Relaxed structures: MoRuNi2

In MoRuNi2, every Ru atom was replaced by Cu, Ag or Pt. Each began in the structure of MoRuNi2, and the atoms and the lattice relaxed within its symmetry.

MoRuNi2 (I-4m2), relaxed in PBEsol (our DFT code):
{"group": "I-4m2", "cell": {"a": 3.671, "c": 7.327}, "sites": [["Mo", "2a", 0, 0, 0], ["Ni", "2b", 0, 0, 0.5], ["Ni", "2d", 0, 0.5, 0.75], ["Ru", "2c", 0, 0.5, 0.25]]}

MoRuNi2 (I-4m2), relaxed in AM05 (VASP):
{"group": "I-4m2", "cell": {"a": 3.665, "c": 7.316}, "sites": [["Mo", "2a", 0, 0, 0], ["Ni", "2b", 0, 0, 0.5], ["Ni", "2d", 0, 0.5, 0.75], ["Ru", "2c", 0, 0.5, 0.25]]}

MoRuNi2 (I-4m2), relaxed in BEEF-vdW (VASP):
{"group": "I-4m2", "cell": {"a": 3.732, "c": 7.434}, "sites": [["Mo", "2a", 0, 0, 0], ["Ni", "2b", 0, 0, 0.5], ["Ni", "2d", 0, 0.5, 0.75], ["Ru", "2c", 0, 0.5, 0.25]]}

MoRuNi2 (I-4m2), relaxed in r2SCAN+rVV10 (our DFT code):
{"group": "I-4m2", "cell": {"a": 3.68, "c": 7.323}, "sites": [["Mo", "2a", 0, 0, 0], ["Ni", "2b", 0, 0, 0.5], ["Ni", "2d", 0, 0.5, 0.75], ["Ru", "2c", 0, 0.5, 0.25]]}

MoRuNi2 (I-4m2), relaxed in HSE06 (our DFT code):
{"group": "I-4m2", "cell": {"a": 3.676, "c": 7.302}, "sites": [["Mo", "2a", 0, 0, 0], ["Ni", "2b", 0, 0, 0.5], ["Ni", "2d", 0, 0.5, 0.75], ["Ru", "2c", 0, 0.5, 0.25]]}

MoCuNi2 (I-4m2), relaxed in PBEsol (our DFT code):
{"group": "I-4m2", "cell": {"a": 3.569, "c": 7.394}, "sites": [["Cu", "2c", 0, 0.5, 0.25], ["Mo", "2a", 0, 0, 0], ["Ni", "2b", 0, 0, 0.5], ["Ni", "2d", 0, 0.5, 0.75]]}

MoCuNi2 (I-4m2), relaxed in AM05 (VASP):
{"group": "I-4m2", "cell": {"a": 3.564, "c": 7.392}, "sites": [["Cu", "2c", 0, 0.5, 0.25], ["Mo", "2a", 0, 0, 0], ["Ni", "2b", 0, 0, 0.5], ["Ni", "2d", 0, 0.5, 0.75]]}

MoCuNi2 (I-4m2), relaxed in BEEF-vdW (VASP):
{"group": "I-4m2", "cell": {"a": 3.633, "c": 7.545}, "sites": [["Cu", "2c", 0, 0.5, 0.25], ["Mo", "2a", 0, 0, 0], ["Ni", "2b", 0, 0, 0.5], ["Ni", "2d", 0, 0.5, 0.75]]}

MoCuNi2 (I-4m2), relaxed in r2SCAN+rVV10 (our DFT code):
{"group": "I-4m2", "cell": {"a": 3.569, "c": 7.409}, "sites": [["Cu", "2c", 0, 0.5, 0.25], ["Mo", "2a", 0, 0, 0], ["Ni", "2b", 0, 0, 0.5], ["Ni", "2d", 0, 0.5, 0.75]]}

MoCuNi2 (I-4m2), relaxed in HSE06 (our DFT code):
{"group": "I-4m2", "cell": {"a": 3.557, "c": 7.507}, "sites": [["Cu", "2c", 0, 0.5, 0.25], ["Mo", "2a", 0, 0, 0], ["Ni", "2b", 0, 0, 0.5], ["Ni", "2d", 0, 0.5, 0.75]]}

MoAgNi2 (I-4m2), relaxed in PBEsol (our DFT code):
{"group": "I-4m2", "cell": {"a": 3.625, "c": 7.911}, "sites": [["Ag", "2c", 0, 0.5, 0.25], ["Mo", "2a", 0, 0, 0], ["Ni", "2b", 0, 0, 0.5], ["Ni", "2d", 0, 0.5, 0.75]]}

MoAgNi2 (I-4m2), relaxed in AM05 (VASP):
{"group": "I-4m2", "cell": {"a": 3.618, "c": 7.901}, "sites": [["Ag", "2c", 0, 0.5, 0.25], ["Mo", "2a", 0, 0, 0], ["Ni", "2b", 0, 0, 0.5], ["Ni", "2d", 0, 0.5, 0.75]]}

MoAgNi2 (I-4m2), relaxed in BEEF-vdW (VASP):
{"group": "I-4m2", "cell": {"a": 3.694, "c": 8.095}, "sites": [["Ag", "2c", 0, 0.5, 0.25], ["Mo", "2a", 0, 0, 0], ["Ni", "2b", 0, 0, 0.5], ["Ni", "2d", 0, 0.5, 0.75]]}

MoAgNi2 (I-4m2), relaxed in r2SCAN+rVV10 (our DFT code):
{"group": "I-4m2", "cell": {"a": 3.622, "c": 7.967}, "sites": [["Ag", "2c", 0, 0.5, 0.25], ["Mo", "2a", 0, 0, 0], ["Ni", "2b", 0, 0, 0.5], ["Ni", "2d", 0, 0.5, 0.75]]}

MoAgNi2 (I-4m2), relaxed in HSE06 (our DFT code):
{"group": "I-4m2", "cell": {"a": 3.619, "c": 8.013}, "sites": [["Ag", "2c", 0, 0.5, 0.25], ["Mo", "2a", 0, 0, 0], ["Ni", "2b", 0, 0, 0.5], ["Ni", "2d", 0, 0.5, 0.75]]}

MoPtNi2 (I-4m2), relaxed in AM05 (VASP):
{"group": "I-4m2", "cell": {"a": 3.627, "c": 7.659}, "sites": [["Mo", "2a", 0, 0, 0], ["Ni", "2b", 0, 0, 0.5], ["Ni", "2d", 0, 0.5, 0.75], ["Pt", "2c", 0, 0.5, 0.25]]}

MoPtNi2 (I-4m2), relaxed in BEEF-vdW (VASP):
{"group": "I-4m2", "cell": {"a": 3.692, "c": 7.806}, "sites": [["Mo", "2a", 0, 0, 0], ["Ni", "2b", 0, 0, 0.5], ["Ni", "2d", 0, 0.5, 0.75], ["Pt", "2c", 0, 0.5, 0.25]]}

MoPtNi2 (I-4m2), relaxed in HSE06 (our DFT code):
{"group": "I-4m2", "cell": {"a": 3.631, "c": 7.686}, "sites": [["Mo", "2a", 0, 0, 0], ["Ni", "2b", 0, 0, 0.5], ["Ni", "2d", 0, 0.5, 0.75], ["Pt", "2c", 0, 0.5, 0.25]]}

MoAgNi2 (I-4m2), held on the lattice of MoRuNi2, spin-polarized, relaxed in r2SCAN (our DFT code):
{"group": "I-4m2", "cell": {"a": 3.691, "c": 7.34}, "sites": [["Ag", "2c", 0, 0.5, 0.25], ["Mo", "2a", 0, 0, 0], ["Ni", "2b", 0, 0, 0.5], ["Ni", "2d", 0, 0.5, 0.75]]}

MoAgNi2 (I-4m2), held on the lattice of MoRuNi2, spin-polarized, relaxed in PBEsol (our DFT code):
{"group": "I-4m2", "cell": {"a": 3.671, "c": 7.327}, "sites": [["Ag", "2c", 0, 0.5, 0.25], ["Mo", "2a", 0, 0, 0], ["Ni", "2b", 0, 0, 0.5], ["Ni", "2d", 0, 0.5, 0.75]]}

MoAgNi2 (I-4m2), held on the lattice of MoRuNi2, spin-polarized, relaxed in AM05 (VASP):
{"group": "I-4m2", "cell": {"a": 3.665, "c": 7.316}, "sites": [["Ag", "2c", 0, 0.5, 0.25], ["Mo", "2a", 0, 0, 0], ["Ni", "2b", 0, 0, 0.5], ["Ni", "2d", 0, 0.5, 0.75]]}

MoAgNi2 (I-4m2), held on the lattice of MoRuNi2, spin-polarized, relaxed in BEEF-vdW (VASP):
{"group": "I-4m2", "cell": {"a": 3.732, "c": 7.434}, "sites": [["Ag", "2c", 0, 0.5, 0.25], ["Mo", "2a", 0, 0, 0], ["Ni", "2b", 0, 0, 0.5], ["Ni", "2d", 0, 0.5, 0.75]]}

MoAgNi2 (I-4m2), held on the lattice of MoRuNi2, spin-polarized, relaxed in r2SCAN+rVV10 (our DFT code):
{"group": "I-4m2", "cell": {"a": 3.68, "c": 7.323}, "sites": [["Ag", "2c", 0, 0.5, 0.25], ["Mo", "2a", 0, 0, 0], ["Ni", "2b", 0, 0, 0.5], ["Ni", "2d", 0, 0.5, 0.75]]}

MoAgNi2 (I-4m2), held on the lattice of MoRuNi2, spin-polarized, relaxed in HSE06 (our DFT code) (doubtful):
{"group": "I-4m2", "cell": {"a": 3.676, "c": 7.302}, "sites": [["Ag", "2c", 0, 0.5, 0.25], ["Mo", "2a", 0, 0, 0], ["Ni", "2b", 0, 0, 0.5], ["Ni", "2d", 0, 0.5, 0.75]]}
